Computed properties of Hf2ZrVTa4Ge4 (Amm2)

This crystal was built from HfTiTa2Ge2 (I4mm) by replacing 50% of the Ti by V in an ordered pattern, then replacing Ti by Zr.

How was it computed?
Structure relaxed by r2SCAN in our DFT code. Relaxed separately: the hybrid HSE06 (our DFT code), PBEsol (our DFT code) and the machine-learned potential MACE-MPA-0.

Computing times, on virtual CPUs of a shared AMD EPYC server
Method | k-points | One run
r2SCAN (our DFT code) | 6×6×6 | 3.6 min on 1 CPU
r2SCAN (VASP) | 6×6×6 | not given
PBEsol (our DFT code) | 6×6×6 | 2.1 min on 1 CPU
r2SCAN (our DFT code, second run) | 6×6×6 | 2.3 min on 1 CPU
HSE06 (our DFT code) | 6×6×6 | 1.9 min on 12 CPUs
MACE-MPA-0 | n/a | under 1 s on 1 CPU
One run is the wall time to compute the 12-atom cell from scratch, at fixed geometry with those k-points, plus any analysis of its bands, orbitals and charges, which differs between methods.

HSE06 tends to make a metal's bands too wide and its moments too large, so a GGA is often nearer to measurement. The density of states is a broadened average over interpolated bands, and can be 20% or more from the value at the Fermi level itself.

Where are the atoms?
{"space_group": "Amm2 (No. 38)", "abc_angstrom": [5.426, 5.426, 14.561], "angles": [90, 90, 90], "sites": [["V", "2a", 0, 0, 0.3471], ["Zr", "2b", 0.5, 0, 0.8531], ["Ge", "2b", 0.5, 0, 0.0417], ["Ge", "2a", 0, 0, 0.536], ["Ge", "2b", 0.5, 0, 0.3136], ["Ge", "2a", 0, 0, 0.814], ["Hf", "2a", 0, 0, 0.0003], ["Hf", "2b", 0.5, 0, 0.4999], ["Ta", "8f", 0.2493, 0.2499, 0.1772]]}

What is known of its stability?
At 0 K, PBEsol finds it unstable, with imaginary vibration at the zone centre (down to 45i cm⁻¹).

What does the calculation predict?
Formation energy (eV/atom): r2SCAN gives −0.510, HSE06 gives −0.551, PBEsol gives −0.503, MACE-MPA-0 gives −0.431
Volume per atom (Å³): r2SCAN gives 17.86, HSE06 gives 17.84, PBEsol gives 17.51, MACE-MPA-0 gives 18.13
Density of states within 0.4 eV of E_F (states/eV per atom): r2SCAN gives 0.44, HSE06 gives 0.29, PBEsol gives 0.52

It has no band gap in r2SCAN. It has none in HSE06 either.